Relaxed structures: HgTe

In HgTe, a fraction x of the Te atoms was replaced by Se. Every composition used one cell of 8 atoms with 4 of these sites, and the atoms and the lattice relaxed.

HgTe (F-43m), relaxed in PBE+D3(BJ) (SIESTA):
{"group": "F-43m", "cell": {"a": 6.545}, "sites": [["Hg", "4a", 0, 0, 0], ["Te", "4d", 0.25, 0.25, 0.75]]}

Hg4Te3Se (P-43m), relaxed in PBE+D3(BJ) (SIESTA):
{"group": "P-43m", "cell": {"a": 6.458}, "sites": [["Hg", "4e", 0.258, 0.258, 0.742], ["Se", "1b", 0.5, 0.5, 0.5], ["Te", "3d", 0, 0, 0.5]]}

Hg2TeSe (P-4m2), relaxed in PBE+D3(BJ) (SIESTA):
{"group": "P-4m2", "cell": {"a": 4.508, "c": 6.356}, "sites": [["Hg", "2g", 0, 0.5, 0.2337], ["Se", "1b", 0.5, 0.5, 0], ["Te", "1d", 0, 0, 0.5]]}

Hg4TeSe3 (P-43m), relaxed in PBE+D3(BJ) (SIESTA):
{"group": "P-43m", "cell": {"a": 6.28}, "sites": [["Hg", "4e", 0.2582, 0.2582, 0.2582], ["Se", "3c", 0, 0.5, 0.5], ["Te", "1a", 0, 0, 0]]}
